Relaxed structures: RhAuCuZn

In RhAuCuZn, every Rh atom was replaced by Pd, Ag or Pt. Each began in the structure of RhAuCuZn, and the atoms and the lattice relaxed within its symmetry.

RhAuCuZn (Pmmm), relaxed in rev-vdW-DF2 (VASP):
{"group": "Pmmm", "cell": {"a": 3.568, "b": 3.879, "c": 4.09}, "sites": [["Au", "1g", 0, 0.5, 0.5], ["Cu", "1d", 0.5, 0, 0.5], ["Rh", "1a", 0, 0, 0], ["Zn", "1f", 0.5, 0.5, 0]]}

RhAuCuZn (Pmmm), relaxed in r2SCAN (our DFT code):
{"group": "Pmmm", "cell": {"a": 3.459, "b": 3.922, "c": 4.112}, "sites": [["Au", "1g", 0, 0.5, 0.5], ["Cu", "1d", 0.5, 0, 0.5], ["Rh", "1a", 0, 0, 0], ["Zn", "1f", 0.5, 0.5, 0]]}

RhAuCuZn (Pmmm), relaxed in rMS-RPBEl (VASP):
{"group": "Pmmm", "cell": {"a": 3.541, "b": 3.88, "c": 4.052}, "sites": [["Au", "1g", 0, 0.5, 0.5], ["Cu", "1d", 0.5, 0, 0.5], ["Rh", "1a", 0, 0, 0], ["Zn", "1f", 0.5, 0.5, 0]]}

RhAuCuZn (Pmmm), relaxed in LDA (SIESTA) (doubtful: it relaxed to a cell whose proportions differ from the given one's by over 8%):
{"group": "Pmmm", "cell": {"a": 3.213, "b": 3.998, "c": 4.129}, "sites": [["Au", "1g", 0, 0.5, 0.5], ["Cu", "1d", 0.5, 0, 0.5], ["Rh", "1a", 0, 0, 0], ["Zn", "1f", 0.5, 0.5, 0]]}

PdAuCuZn (Pmmm), relaxed in rev-vdW-DF2 (VASP):
{"group": "Pmmm", "cell": {"a": 3.66, "b": 3.901, "c": 4.04}, "sites": [["Au", "1g", 0, 0.5, 0.5], ["Cu", "1d", 0.5, 0, 0.5], ["Pd", "1a", 0, 0, 0], ["Zn", "1f", 0.5, 0.5, 0]]}

PdAuCuZn (Pmmm), relaxed in r2SCAN (our DFT code):
{"group": "Pmmm", "cell": {"a": 3.629, "b": 3.89, "c": 4.035}, "sites": [["Au", "1g", 0, 0.5, 0.5], ["Cu", "1d", 0.5, 0, 0.5], ["Pd", "1a", 0, 0, 0], ["Zn", "1f", 0.5, 0.5, 0]]}

PdAuCuZn (Pmmm), relaxed in rMS-RPBEl (VASP):
{"group": "Pmmm", "cell": {"a": 3.638, "b": 3.884, "c": 4.016}, "sites": [["Au", "1g", 0, 0.5, 0.5], ["Cu", "1d", 0.5, 0, 0.5], ["Pd", "1a", 0, 0, 0], ["Zn", "1f", 0.5, 0.5, 0]]}

PdAuCuZn (Pmmm), relaxed in LDA (SIESTA):
{"group": "Pmmm", "cell": {"a": 3.574, "b": 3.828, "c": 3.954}, "sites": [["Au", "1g", 0, 0.5, 0.5], ["Cu", "1d", 0.5, 0, 0.5], ["Pd", "1a", 0, 0, 0], ["Zn", "1f", 0.5, 0.5, 0]]}

AgAuCuZn (Pmmm), unstable to distortion according to a learned potential, relaxed in rev-vdW-DF2 (VASP):
{"group": "Pmmm", "cell": {"a": 3.664, "b": 4.056, "c": 4.077}, "sites": [["Ag", "1a", 0, 0, 0], ["Au", "1g", 0, 0.5, 0.5], ["Cu", "1f", 0.5, 0.5, 0], ["Zn", "1d", 0.5, 0, 0.5]]}

AgAuCuZn (Pmmm), unstable to distortion according to a learned potential, relaxed in r2SCAN (our DFT code):
{"group": "Pmmm", "cell": {"a": 3.582, "b": 4.071, "c": 4.106}, "sites": [["Ag", "1a", 0, 0, 0], ["Au", "1g", 0, 0.5, 0.5], ["Cu", "1f", 0.5, 0.5, 0], ["Zn", "1d", 0.5, 0, 0.5]]}

AgAuCuZn (Pmmm), unstable to distortion according to a learned potential, relaxed in rMS-RPBEl (VASP):
{"group": "Pmmm", "cell": {"a": 3.597, "b": 4.062, "c": 4.079}, "sites": [["Ag", "1a", 0, 0, 0], ["Au", "1g", 0, 0.5, 0.5], ["Cu", "1f", 0.5, 0.5, 0], ["Zn", "1d", 0.5, 0, 0.5]]}

AgAuCuZn (Pmmm), unstable to distortion according to a learned potential, relaxed in LDA (SIESTA):
{"group": "Pmmm", "cell": {"a": 3.434, "b": 4.027, "c": 4.06}, "sites": [["Ag", "1a", 0, 0, 0], ["Au", "1g", 0, 0.5, 0.5], ["Cu", "1f", 0.5, 0.5, 0], ["Zn", "1d", 0.5, 0, 0.5]]}

PtAuCuZn (Pmmm), relaxed in rev-vdW-DF2 (VASP):
{"group": "Pmmm", "cell": {"a": 3.667, "b": 3.922, "c": 4.037}, "sites": [["Au", "1g", 0, 0.5, 0.5], ["Cu", "1d", 0.5, 0, 0.5], ["Pt", "1a", 0, 0, 0], ["Zn", "1f", 0.5, 0.5, 0]]}

PtAuCuZn (Pmmm), relaxed in r2SCAN (our DFT code):
{"group": "Pmmm", "cell": {"a": 3.641, "b": 3.908, "c": 4.028}, "sites": [["Au", "1g", 0, 0.5, 0.5], ["Cu", "1d", 0.5, 0, 0.5], ["Pt", "1a", 0, 0, 0], ["Zn", "1f", 0.5, 0.5, 0]]}

PtAuCuZn (Pmmm), relaxed in rMS-RPBEl (VASP):
{"group": "Pmmm", "cell": {"a": 3.655, "b": 3.896, "c": 3.994}, "sites": [["Au", "1g", 0, 0.5, 0.5], ["Cu", "1d", 0.5, 0, 0.5], ["Pt", "1a", 0, 0, 0], ["Zn", "1f", 0.5, 0.5, 0]]}

PtAuCuZn (Pmmm), relaxed in LDA (SIESTA):
{"group": "Pmmm", "cell": {"a": 3.562, "b": 3.872, "c": 3.974}, "sites": [["Au", "1g", 0, 0.5, 0.5], ["Cu", "1d", 0.5, 0, 0.5], ["Pt", "1a", 0, 0, 0], ["Zn", "1f", 0.5, 0.5, 0]]}

AgAuCuZn (Pmmm), held on the lattice of RhAuCuZn, relaxed in PBEsol (our DFT code):
{"group": "Pmmm", "cell": {"a": 3.511, "b": 3.864, "c": 4.046}, "sites": [["Ag", "1a", 0, 0, 0], ["Au", "1g", 0, 0.5, 0.5], ["Cu", "1d", 0.5, 0, 0.5], ["Zn", "1f", 0.5, 0.5, 0]]}

AgAuCuZn (Pmmm), held on the lattice of RhAuCuZn, relaxed in rev-vdW-DF2 (VASP):
{"group": "Pmmm", "cell": {"a": 3.568, "b": 3.879, "c": 4.09}, "sites": [["Ag", "1a", 0, 0, 0], ["Au", "1g", 0, 0.5, 0.5], ["Cu", "1d", 0.5, 0, 0.5], ["Zn", "1f", 0.5, 0.5, 0]]}

AgAuCuZn (Pmmm), held on the lattice of RhAuCuZn, relaxed in r2SCAN (our DFT code):
{"group": "Pmmm", "cell": {"a": 3.459, "b": 3.922, "c": 4.111}, "sites": [["Ag", "1a", 0, 0, 0], ["Au", "1g", 0, 0.5, 0.5], ["Cu", "1d", 0.5, 0, 0.5], ["Zn", "1f", 0.5, 0.5, 0]]}

AgAuCuZn (Pmmm), held on the lattice of RhAuCuZn, relaxed in rMS-RPBEl (VASP):
{"group": "Pmmm", "cell": {"a": 3.541, "b": 3.88, "c": 4.052}, "sites": [["Ag", "1a", 0, 0, 0], ["Au", "1g", 0, 0.5, 0.5], ["Cu", "1d", 0.5, 0, 0.5], ["Zn", "1f", 0.5, 0.5, 0]]}

AgAuCuZn (Pmmm), held on the lattice of RhAuCuZn, relaxed in LDA (SIESTA) (doubtful: it relaxed to a cell whose proportions differ from the given one's by over 8%):
{"group": "Pmmm", "cell": {"a": 3.213, "b": 3.999, "c": 4.129}, "sites": [["Ag", "1a", 0, 0, 0], ["Au", "1g", 0, 0.5, 0.5], ["Cu", "1d", 0.5, 0, 0.5], ["Zn", "1f", 0.5, 0.5, 0]]}
